Relaxed structures: InAuNiSn

Films of InAuNiSn with (11-20) faces were cut to different thicknesses. Each has the bulk's composition, and bare surfaces. The in-plane lattice was held at the bulk's, and all atoms relaxed.

The (11-20) surface of InAuNiSn (P3m1), 4.1 Å film, relaxed in PBEsol (VASP):
8
Lattice="5.207 0 0 0 7.1488 0 0 0 15.0637" pbc="T T F"
In 4.179 1.787 6.047
Sn 1.042 5.362 6.096
Au 2.609 0 7.532
Ni 5.187 0 7.532
Au 2.609 3.574 7.532
Ni 5.187 3.574 7.532
Sn 1.042 1.787 8.968
In 4.179 5.362 9.017

The (11-20) surface of InAuNiSn (P3m1), 6.2 Å film, relaxed in PBEsol (VASP):
12
Lattice="5.207 0 0 0 7.1488 0 0 0 17.1275" pbc="T T F"
In 4.073 1.233 6.508
Sn 1.083 5.905 6.518
Ni 0.021 3.579 6.592
Au 2.635 3.586 6.569
Sn 1.076 2.374 8.564
In 4.114 4.794 8.564
Ni 0.012 7.145 8.564
Au 2.603 7.122 8.564
Ni 0.021 3.579 10.535
In 4.073 1.233 10.62
Au 2.635 3.586 10.559
Sn 1.083 5.905 10.609

The (11-20) surface of InAuNiSn (P3m1), 8.3 Å film, relaxed in PBEsol (VASP):
16
Lattice="5.207 0 0 0 7.1488 0 0 0 19.1912" pbc="T T F"
In 4.105 1.282 6.538
Sn 1.003 5.883 6.466
Ni 0.023 3.587 6.646
Au 2.632 3.63 6.576
Ni 0.028 7.13 8.507
Au 2.607 7.101 8.485
Sn 1.127 2.369 8.603
In 4.096 4.762 8.653
In 4.096 1.188 10.538
Sn 1.127 5.943 10.588
Au 2.607 3.527 10.706
Ni 0.028 3.555 10.684
Ni 0.023 0.013 12.545
Au 2.632 0.056 12.615
Sn 1.003 2.309 12.725
In 4.105 4.856 12.654
